Relaxed structures: CsMgBiBr6

In CsMgBiBr6, every Cs atom was replaced by K, Rb or Tl. Each began in the structure of CsMgBiBr6, and the atoms and the lattice relaxed within its symmetry.

CsMgBiBr6 (P312), relaxed in HSE06 (our DFT code):
{"group": "P312", "cell": {"a": 7.232, "c": 8.17}, "sites": [["Bi", "1f", "2/3", "1/3", 0.5], ["Br", "6l", 0.3148, 0.0297, 0.6945], ["Cs", "1c", "1/3", "2/3", 0], ["Mg", "1b", 0, 0, 0.5]]}

CsMgBiBr6 (P312), relaxed in LDA (our DFT code):
{"group": "P312", "cell": {"a": 7.014, "c": 7.812}, "sites": [["Bi", "1f", "2/3", "1/3", 0.5], ["Br", "6l", 0.3115, 0.022, 0.702], ["Cs", "1c", "1/3", "2/3", 0], ["Mg", "1b", 0, 0, 0.5]]}

CsMgBiBr6 (P312), relaxed in LAK (VASP):
{"group": "P312", "cell": {"a": 7.244, "c": 8.01}, "sites": [["Bi", "1f", "2/3", "1/3", 0.5], ["Br", "6l", 0.3108, 0.0245, 0.7], ["Cs", "1c", "1/3", "2/3", 0], ["Mg", "1b", 0, 0, 0.5]]}

CsMgBiBr6 (P312), relaxed in r2SCAN0 (our DFT code):
{"group": "P312", "cell": {"a": 7.158, "c": 8.18}, "sites": [["Bi", "1f", "2/3", "1/3", 0.5], ["Br", "6l", 0.3146, 0.0246, 0.6933], ["Cs", "1c", "1/3", "2/3", 0], ["Mg", "1b", 0, 0, 0.5]]}

CsMgBiBr6 (P312), relaxed in AM05 (SIESTA) (doubtful: it relaxed to a cell whose proportions differ from the given one's by over 8%):
{"group": "P312", "cell": {"a": 7.297, "c": 7.478}, "sites": [["Bi", "1f", "2/3", "1/3", 0.5], ["Br", "6l", 0.3144, 0.052, 0.7219], ["Cs", "1c", "1/3", "2/3", 0], ["Mg", "1b", 0, 0, 0.5]]}

KMgBiBr6 (P312), relaxed in PBEsol (VASP):
{"group": "P312", "cell": {"a": 7.13, "c": 7.116}, "sites": [["Bi", "1f", "2/3", "1/3", 0.5], ["Br", "6l", 0.313, 0.0249, 0.7233], ["K", "1c", "1/3", "2/3", 0], ["Mg", "1b", 0, 0, 0.5]]}

KMgBiBr6 (P312), relaxed in r2SCAN (our DFT code):
{"group": "P312", "cell": {"a": 7.183, "c": 7.138}, "sites": [["Bi", "1f", "2/3", "1/3", 0.5], ["Br", "6l", 0.3137, 0.0237, 0.7227], ["K", "1c", "1/3", "2/3", 0], ["Mg", "1b", 0, 0, 0.5]]}

KMgBiBr6 (P312), relaxed in LDA (our DFT code):
{"group": "P312", "cell": {"a": 7.056, "c": 6.669}, "sites": [["Bi", "1f", "2/3", "1/3", 0.5], ["Br", "6l", 0.3116, 0.0265, 0.7372], ["K", "1c", "1/3", "2/3", 0], ["Mg", "1b", 0, 0, 0.5]]}

KMgBiBr6 (P312), relaxed in LAK (VASP):
{"group": "P312", "cell": {"a": 7.252, "c": 6.86}, "sites": [["Bi", "1f", "2/3", "1/3", 0.5], ["Br", "6l", 0.3107, 0.0236, 0.7328], ["K", "1c", "1/3", "2/3", 0], ["Mg", "1b", 0, 0, 0.5]]}

KMgBiBr6 (P312), relaxed in r2SCAN0 (our DFT code):
{"group": "P312", "cell": {"a": 7.152, "c": 7.149}, "sites": [["Bi", "1f", "2/3", "1/3", 0.5], ["Br", "6l", 0.3143, 0.0236, 0.7208], ["K", "1c", "1/3", "2/3", 0], ["Mg", "1b", 0, 0, 0.5]]}

KMgBiBr6 (P312), relaxed in AM05 (SIESTA):
{"group": "P312", "cell": {"a": 7.209, "c": 6.913}, "sites": [["Bi", "1f", "2/3", "1/3", 0.5], ["Br", "6l", 0.3134, 0.0341, 0.735], ["K", "1c", "1/3", "2/3", 0], ["Mg", "1b", 0, 0, 0.5]]}

RbMgBiBr6 (P312), relaxed in PBEsol (VASP):
{"group": "P312", "cell": {"a": 7.138, "c": 7.537}, "sites": [["Bi", "1f", "2/3", "1/3", 0.5], ["Br", "6l", 0.3131, 0.026, 0.711], ["Mg", "1b", 0, 0, 0.5], ["Rb", "1c", "1/3", "2/3", 0]]}

RbMgBiBr6 (P312), relaxed in r2SCAN (our DFT code):
{"group": "P312", "cell": {"a": 7.194, "c": 7.591}, "sites": [["Bi", "1f", "2/3", "1/3", 0.5], ["Br", "6l", 0.3139, 0.0254, 0.7097], ["Mg", "1b", 0, 0, 0.5], ["Rb", "1c", "1/3", "2/3", 0]]}

RbMgBiBr6 (P312), relaxed in LDA (our DFT code) (doubtful: it relaxed to a cell whose proportions differ from the given one's by over 8%):
{"group": "P312", "cell": {"a": 7.092, "c": 6.989}, "sites": [["Bi", "1f", "2/3", "1/3", 0.5], ["Br", "6l", 0.3119, 0.0328, 0.7278], ["Mg", "1b", 0, 0, 0.5], ["Rb", "1c", "1/3", "2/3", 0]]}

RbMgBiBr6 (P312), relaxed in LAK (VASP):
{"group": "P312", "cell": {"a": 7.291, "c": 7.208}, "sites": [["Bi", "1f", "2/3", "1/3", 0.5], ["Br", "6l", 0.311, 0.0297, 0.7229], ["Mg", "1b", 0, 0, 0.5], ["Rb", "1c", "1/3", "2/3", 0]]}

RbMgBiBr6 (P312), relaxed in r2SCAN0 (our DFT code):
{"group": "P312", "cell": {"a": 7.161, "c": 7.6}, "sites": [["Bi", "1f", "2/3", "1/3", 0.5], ["Br", "6l", 0.3145, 0.025, 0.708], ["Mg", "1b", 0, 0, 0.5], ["Rb", "1c", "1/3", "2/3", 0]]}

RbMgBiBr6 (P312), relaxed in AM05 (SIESTA) (doubtful: it relaxed to a cell whose proportions differ from the given one's by over 8%):
{"group": "P312", "cell": {"a": 7.254, "c": 7.146}, "sites": [["Bi", "1f", "2/3", "1/3", 0.5], ["Br", "6l", 0.3138, 0.0427, 0.7296], ["Mg", "1b", 0, 0, 0.5], ["Rb", "1c", "1/3", "2/3", 0]]}

TlMgBiBr6 (P312), relaxed in PBEsol (VASP):
{"group": "P312", "cell": {"a": 7.13, "c": 7.054}, "sites": [["Bi", "1f", "2/3", "1/3", 0.5], ["Br", "6l", 0.3132, 0.0252, 0.7258], ["Mg", "1b", 0, 0, 0.5], ["Tl", "1c", "1/3", "2/3", 0]]}

TlMgBiBr6 (P312), relaxed in r2SCAN (our DFT code):
{"group": "P312", "cell": {"a": 7.193, "c": 7.198}, "sites": [["Bi", "1f", "2/3", "1/3", 0.5], ["Br", "6l", 0.3139, 0.0255, 0.7215], ["Mg", "1b", 0, 0, 0.5], ["Tl", "1c", "1/3", "2/3", 0]]}

TlMgBiBr6 (P312), relaxed in LDA (our DFT code):
{"group": "P312", "cell": {"a": 7.06, "c": 6.707}, "sites": [["Bi", "1f", "2/3", "1/3", 0.5], ["Br", "6l", 0.3119, 0.028, 0.737], ["Mg", "1b", 0, 0, 0.5], ["Tl", "1c", "1/3", "2/3", 0]]}

TlMgBiBr6 (P312), relaxed in LAK (VASP):
{"group": "P312", "cell": {"a": 7.298, "c": 7.066}, "sites": [["Bi", "1f", "2/3", "1/3", 0.5], ["Br", "6l", 0.3111, 0.0302, 0.7276], ["Mg", "1b", 0, 0, 0.5], ["Tl", "1c", "1/3", "2/3", 0]]}

TlMgBiBr6 (P312), relaxed in r2SCAN0 (our DFT code):
{"group": "P312", "cell": {"a": 7.16, "c": 7.264}, "sites": [["Bi", "1f", "2/3", "1/3", 0.5], ["Br", "6l", 0.3146, 0.0251, 0.7179], ["Mg", "1b", 0, 0, 0.5], ["Tl", "1c", "1/3", "2/3", 0]]}

TlMgBiBr6 (P312), relaxed in AM05 (SIESTA):
{"group": "P312", "cell": {"a": 7.211, "c": 6.919}, "sites": [["Bi", "1f", "2/3", "1/3", 0.5], ["Br", "6l", 0.3134, 0.0333, 0.7347], ["Mg", "1b", 0, 0, 0.5], ["Tl", "1c", "1/3", "2/3", 0]]}

RbMgBiBr6 (P312), held on the lattice of CsMgBiBr6, relaxed in HSE06 (our DFT code):
{"group": "P312", "cell": {"a": 7.232, "c": 8.172}, "sites": [["Bi", "1f", "2/3", "1/3", 0.5], ["Br", "6l", 0.3152, 0.0254, 0.6943], ["Mg", "1b", 0, 0, 0.5], ["Rb", "1c", "1/3", "2/3", 0]]}

RbMgBiBr6 (P312), held on the lattice of CsMgBiBr6, relaxed in PBEsol (VASP):
{"group": "P312", "cell": {"a": 7.138, "c": 8.041}, "sites": [["Bi", "1f", "2/3", "1/3", 0.5], ["Br", "6l", 0.3135, 0.0212, 0.6974], ["Mg", "1b", 0, 0, 0.5], ["Rb", "1c", "1/3", "2/3", 0]]}

RbMgBiBr6 (P312), held on the lattice of CsMgBiBr6, relaxed in r2SCAN (our DFT code):
{"group": "P312", "cell": {"a": 7.188, "c": 8.191}, "sites": [["Bi", "1f", "2/3", "1/3", 0.5], ["Br", "6l", 0.3143, 0.02, 0.6943], ["Mg", "1b", 0, 0, 0.5], ["Rb", "1c", "1/3", "2/3", 0]]}

RbMgBiBr6 (P312), held on the lattice of CsMgBiBr6, relaxed in LDA (our DFT code):
{"group": "P312", "cell": {"a": 7.009, "c": 7.835}, "sites": [["Bi", "1f", "2/3", "1/3", 0.5], ["Br", "6l", 0.3118, 0.0149, 0.7007], ["Mg", "1b", 0, 0, 0.5], ["Rb", "1c", "1/3", "2/3", 0]]}

RbMgBiBr6 (P312), held on the lattice of CsMgBiBr6, relaxed in LAK (VASP):
{"group": "P312", "cell": {"a": 7.244, "c": 8.012}, "sites": [["Bi", "1f", "2/3", "1/3", 0.5], ["Br", "6l", 0.3111, 0.0175, 0.6995], ["Mg", "1b", 0, 0, 0.5], ["Rb", "1c", "1/3", "2/3", 0]]}

RbMgBiBr6 (P312), held on the lattice of CsMgBiBr6, relaxed in r2SCAN0 (our DFT code):
{"group": "P312", "cell": {"a": 7.158, "c": 8.178}, "sites": [["Bi", "1f", "2/3", "1/3", 0.5], ["Br", "6l", 0.315, 0.0203, 0.6933], ["Mg", "1b", 0, 0, 0.5], ["Rb", "1c", "1/3", "2/3", 0]]}

RbMgBiBr6 (P312), held on the lattice of CsMgBiBr6, relaxed in AM05 (SIESTA) (doubtful: it relaxed to a cell whose proportions differ from the given one's by over 8%):
{"group": "P312", "cell": {"a": 7.297, "c": 7.478}, "sites": [["Bi", "1f", "2/3", "1/3", 0.5], ["Br", "6l", 0.3144, 0.0402, 0.7186], ["Mg", "1b", 0, 0, 0.5], ["Rb", "1c", "1/3", "2/3", 0]]}
